Crystal record: Ca2BiNbO6 (P4/mmm)

The starting structure is that of SrTiO3 (Pm-3m), with Ti replaced by equal parts of Bi and Nb and Sr replaced by Ca in one ordered arrangement.

Method
We optimised the atoms and lattice with plane-wave PBE in VASP, keeping the symmetry. For comparison we relaxed it with the machine-learned potential MACE-MPA-0.

Computing times, on virtual CPUs of a shared server
Method | k-points | One run
PBE (VASP) | 8×8×4 | 3.8 min on 1 CPU
r2SCAN (VASP) | 8×8×4 | 3.7 min on 4 CPUs
MACE-MPA-0 | n/a | under 1 s on 1 CPU
One run is the wall time to compute the 10-atom cell from scratch, at fixed geometry with those k-points, plus any analysis of its bands, orbitals and charges, which differs between methods.

A machine-learned potential finds that this structure, once disturbed, distorts and gains at least 343 meV per atom. The density of states is a broadened average over interpolated bands, and can be 20% or more from the value at the Fermi level itself.

Structure
The crystal is tetragonal, P4/mmm (No. 123), with a = 4.240 Å, c = 8.415 Å. Its sites are O 2f (0, 1/2, 0), 2h (1/2, 1/2, 0.227), 2e (0, 1/2, 1/2); Ca 2g (0, 0, 0.241); Nb 1c (1/2, 1/2, 0); Bi 1d (1/2, 1/2, 1/2).

Properties
Property | Method and value
Formation energy (eV/atom) | PBE gives −2.128, MACE-MPA-0 gives −2.236
Volume per atom (Å³) | PBE gives 15.13, MACE-MPA-0 gives 15.17
Density of states at E_F (states/eV per atom) | PBE gives 0.14

It has no band gap in PBE, and the states at the Fermi level are mainly Nb d and O p.

Stability
At 0 K, MACE-MPA-0 finds it unstable, with imaginary vibration at the zone centre (down to 232i cm⁻¹).